Relaxed structures: Sc3Ru2Co

Films of Sc3Ru2Co were cut with (110) or (101) faces. Each has the bulk's composition, and bare surfaces. Indices refer to the conventional cell of the ordered crystal (P4/mmm). On the cubic axes of the simpler crystal in which Co and Ru aren't told apart, (110) is of the type {110} and (101) is of the type {310}. The in-plane lattice was held at the bulk's, and all atoms relaxed.

Sc3Ru2Co (P4/mmm), relaxed in r2SCAN:
{"group": "P4/mmm", "cell": {"a": 3.17, "c": 9.455}, "sites": [["Co", "1d", 0.5, 0.5, 0.5], ["Ru", "2h", 0.5, 0.5, 0.1711], ["Sc", "1a", 0, 0, 0], ["Sc", "2g", 0, 0, 0.3361]]}

The (110) surface of Sc3Ru2Co (P4/mmm), 8.9 Å film, relaxed in r2SCAN:
24
Lattice="9.4551 0 0 0 4.4835 0 0 0 19.6651" pbc="T T F"
Ru 1.61 0 6.518
Ru 7.845 0 6.518
Sc 0 2.242 6.498
Sc 3.166 2.242 6.511
Sc 6.289 2.242 6.511
Co 4.728 0 6.703
Co 4.728 2.242 8.645
Sc 0 0 8.707
Sc 3.181 0 8.729
Sc 6.274 0 8.729
Ru 1.611 2.242 8.694
Ru 7.844 2.242 8.694
Sc 3.181 2.242 10.936
Sc 6.274 2.242 10.936
Ru 1.611 0 10.971
Co 4.728 0 11.02
Ru 7.844 0 10.971
Sc 0 2.242 10.958
Co 4.728 2.242 12.962
Ru 1.61 2.242 13.147
Ru 7.845 2.242 13.147
Sc 0 0 13.167
Sc 3.166 0 13.154
Sc 6.289 0 13.154

The (110) surface of Sc3Ru2Co (P4/mmm), 8.9 Å film, relaxed in PBEsol:
24
Lattice="9.3805 0 0 0 4.4432 0 0 0 19.6651" pbc="T T F"
Sc 0 2.222 6.512
Sc 3.142 2.222 6.523
Sc 6.239 2.222 6.523
Ru 1.59 0 6.569
Ru 7.79 0 6.569
Co 4.69 0 6.732
Co 4.69 2.222 8.632
Sc 0 0 8.721
Sc 3.162 0 8.738
Sc 6.218 0 8.738
Ru 1.601 2.222 8.696
Ru 7.78 2.222 8.696
Sc 0 2.222 10.944
Sc 3.162 2.222 10.927
Sc 6.218 2.222 10.927
Ru 1.601 0 10.969
Co 4.69 0 11.033
Ru 7.78 0 10.969
Co 4.69 2.222 12.933
Sc 3.142 0 13.142
Sc 6.239 0 13.142
Ru 1.59 2.222 13.096
Ru 7.79 2.222 13.096
Sc 0 0 13.153

The (101) surface of Sc3Ru2Co (P4/mmm), 11.9 Å film, relaxed in r2SCAN:
24
Lattice="9.9725 0 0 0 3.1703 0 0 0 23.9439" pbc="T T F"
Sc 5.711 0 6.618
Ru 1.377 1.585 6.704
Sc 9.138 0 7.387
Co 3.948 1.585 7.589
Ru 6.924 1.585 8.3
Sc 2.05 0 8.578
Ru 9.971 1.585 9.408
Sc 4.962 0 9.533
Sc 7.958 0 10.408
Co 2.991 1.585 10.557
Sc 0.977 0 11.461
Ru 5.952 1.585 11.497
Ru 8.963 1.585 12.447
Sc 3.965 0 12.483
Co 1.951 1.585 13.387
Sc 6.957 0 13.536
Sc 9.953 0 14.411
Ru 4.944 1.585 14.536
Sc 2.893 0 15.366
Ru 7.991 1.585 15.644
Co 0.994 1.585 16.355
Sc 5.776 0 16.557
Ru 3.565 1.585 17.24
Sc 9.203 0 17.326

The (101) surface of Sc3Ru2Co (P4/mmm), 11.9 Å film, relaxed in PBEsol:
24
Lattice="9.8927 0 0 0 3.1419 0 0 0 23.9439" pbc="T T F"
Sc 5.662 0 6.638
Ru 1.383 1.571 6.769
Sc 9.06 0 7.411
Co 3.935 1.571 7.602
Ru 6.875 1.571 8.327
Sc 2.05 0 8.626
Ru 9.891 1.571 9.42
Sc 4.931 0 9.548
Sc 7.893 0 10.42
Co 2.976 1.571 10.576
Sc 0.971 0 11.467
Ru 5.906 1.571 11.501
Ru 8.889 1.571 12.443
Sc 3.932 0 12.477
Co 1.927 1.571 13.368
Sc 6.903 0 13.523
Sc 9.865 0 14.396
Ru 4.904 1.571 14.524
Sc 2.852 0 15.318
Ru 7.921 1.571 15.617
Co 0.968 1.571 16.342
Sc 5.735 0 16.533
Ru 3.52 1.571 17.175
Sc 9.134 0 17.306
